Relaxed structures: TiO2

Films of TiO2 with (010) faces were cut to different thicknesses. Each has the bulk's composition, and bare surfaces. The in-plane lattice was held at the bulk's, and all atoms relaxed.

The (010) surface of TiO2 (Pbcn), 5.6 Å film, relaxed in r2SCAN (VASP):
12
Lattice="4.9094 0 0 0 4.5485 0 0 0 17.2439" pbc="T T F"
O 4.57 0.013 6.457
O 2.447 2.261 6.457
Ti 1.054 1.137 7.08
Ti 3.509 3.411 7.465
O 0.111 2.343 8.042
O 1.997 4.479 8.042
O 2.565 2.343 9.202
O 4.452 4.479 9.202
Ti 1.054 3.411 9.779
Ti 3.509 1.137 10.164
O 2.115 0.013 10.787
O 4.902 2.261 10.787

The (010) surface of TiO2 (Pbcn), 5.6 Å film, relaxed in PBE (VASP):
12
Lattice="4.9308 0 0 0 4.5826 0 0 0 17.2439" pbc="T T F"
O 4.59 0.011 6.431
O 2.457 2.281 6.431
Ti 1.058 1.146 7.065
Ti 3.524 3.437 7.434
O 0.104 2.357 8.022
O 2.013 4.517 8.022
O 2.57 2.357 9.222
O 4.478 4.517 9.222
Ti 1.058 3.437 9.81
Ti 3.524 1.146 10.179
O 2.125 0.011 10.813
O 4.923 2.281 10.813

The (010) surface of TiO2 (Pbcn), 8.4 Å film, relaxed in r2SCAN (VASP):
18
Lattice="4.9094 0 0 0 4.5485 0 0 0 20.0316" pbc="T T F"
O 4.55 0.016 6.481
O 2.467 2.258 6.481
Ti 1.054 1.137 7.059
Ti 3.509 3.411 7.514
O 0.154 2.358 8.036
O 1.954 4.465 8.036
O 2.644 2.355 9.251
O 4.373 4.468 9.251
Ti 1.054 3.411 9.674
Ti 3.509 1.137 10.357
O 1.919 0.081 10.781
O 0.189 2.194 10.781
O 4.409 0.084 11.995
O 2.608 2.191 11.995
Ti 1.054 1.137 12.517
Ti 3.509 3.411 12.973
O 0.012 2.29 13.551
O 2.095 4.533 13.551

The (010) surface of TiO2 (Pbcn), 8.4 Å film, relaxed in PBE (VASP):
18
Lattice="4.9308 0 0 0 4.5826 0 0 0 20.0316" pbc="T T F"
O 4.569 0.015 6.44
O 2.479 2.276 6.44
Ti 1.058 1.146 7.031
Ti 3.524 3.437 7.467
O 0.151 2.375 8.002
O 1.966 4.499 8.002
O 2.652 2.369 9.25
O 4.395 4.505 9.25
Ti 1.058 3.437 9.683
Ti 3.524 1.146 10.349
O 1.93 0.078 10.782
O 0.187 2.214 10.782
O 4.431 0.084 12.029
O 2.616 2.207 12.029
Ti 1.058 1.146 12.564
Ti 3.524 3.437 13
O 0.013 2.306 13.592
O 2.104 4.568 13.592

The (010) surface of TiO2 (Pbcn), 11.2 Å film, relaxed in r2SCAN (VASP):
24
Lattice="4.9094 0 0 0 4.5485 0 0 0 22.8193" pbc="T T F"
O 4.548 0.016 6.494
O 2.47 2.258 6.494
Ti 1.054 1.137 7.065
Ti 3.509 3.411 7.533
O 0.157 2.36 8.043
O 1.951 4.463 8.043
O 2.65 2.355 9.273
O 4.367 4.467 9.273
Ti 1.054 3.411 9.663
Ti 3.509 1.137 10.404
O 1.893 0.093 10.777
O 0.215 2.182 10.777
O 4.348 0.093 12.042
O 2.669 2.182 12.042
Ti 1.054 1.137 12.416
Ti 3.509 3.411 13.157
O 0.195 2.355 13.546
O 1.913 4.467 13.546
O 2.612 2.36 14.777
O 4.405 4.463 14.777
Ti 1.054 3.411 15.286
Ti 3.509 1.137 15.754
O 2.093 0.016 16.325
O 0.015 2.258 16.325

The (010) surface of TiO2 (Pbcn), 11.2 Å film, relaxed in PBE (VASP):
24
Lattice="4.9308 0 0 0 4.5826 0 0 0 22.8193" pbc="T T F"
O 4.567 0.016 6.44
O 2.481 2.276 6.44
Ti 1.058 1.146 7.024
Ti 3.524 3.437 7.471
O 0.155 2.377 7.995
O 1.962 4.496 7.995
O 2.659 2.37 9.257
O 4.389 4.504 9.257
Ti 1.058 3.437 9.657
Ti 3.524 1.146 10.377
O 1.903 0.092 10.762
O 0.214 2.199 10.762
O 4.368 0.092 12.057
O 2.68 2.199 12.057
Ti 1.058 1.146 12.442
Ti 3.524 3.437 13.162
O 0.194 2.37 13.562
O 1.923 4.504 13.562
O 2.62 2.377 14.825
O 4.428 4.496 14.825
Ti 1.058 3.437 15.348
Ti 3.524 1.146 15.795
O 2.101 0.016 16.38
O 0.016 2.276 16.38
